Trigonal CuVS2 from first principles

This crystal was built from LiVS2 (P-3m1) by replacing Li by Cu.

How was it computed?
Structure relaxed by PBE in the program GPAW. Relaxed separately: the machine-learned potential MACE-MPA-0 and r2SCAN (our DFT code).

Computing times, on virtual CPUs of a shared Intel Xeon (Granite Rapids) server
Method | k-points | One run
PBE (GPAW) | 12×12×6 | not given
r2SCAN (our DFT code) | 12×12×6 | 1.9 min on 1 CPU
HSE06 (our DFT code) | 7×7×4 | 2.8 min on 2 CPUs
MACE-MPA-0 | n/a | under 1 s on 1 CPU
One run is the wall time to compute the 4-atom cell from scratch, at fixed geometry with those k-points, plus any analysis of its bands, orbitals and charges, which differs between methods.

A machine-learned potential finds that this structure, once disturbed, distorts and gains at least 98 meV per atom. The density of states is a broadened average over interpolated bands, and can be 20% or more from the value at the Fermi level itself. The formation energy's elemental references include the S8 molecule. Bulk CuVS2 was computed with parallel spins. At its relaxed geometry under PBE, the lower of two antiparallel starts ends about 35 meV per magnetic atom lower, so the moment, gap and stability given are not the ground state's.

Where are the atoms?
{"space_group": "P-3m1 (No. 164)", "abc_angstrom": [3.52, 3.52, 5.713], "angles": [90, 90, 120], "sites": [["Cu", "1b", 0, 0, 0.5], ["S", "2d", 0.6667, 0.3333, 0.2418], ["V", "1a", 0, 0, 0]]}

What does the calculation predict?
Property | PBE | MACE-MPA-0 | r2SCAN
Formation energy (eV/atom) | −0.557 | −0.554 | −0.795
Spin moment per atom (μB) | 0.50 | n/a | 0.50
Volume per atom (Å³) | 15.33 | 14.48 | 15.22
Bulk modulus (GPa) | n/a | 76 | n/a
Density of states at E_F (states/eV per atom) | 0.97 | n/a | 0.66

It has no band gap in PBE, and the states at the Fermi level are mainly V d. AM05 in the program VASP disagrees on the spin moment per atom, giving 0.00 μB.

What is known of its stability?
At 0 K, MACE-MPA-0 finds it unstable, with imaginary vibration in a supercell of 16 atoms (down to 155i cm⁻¹).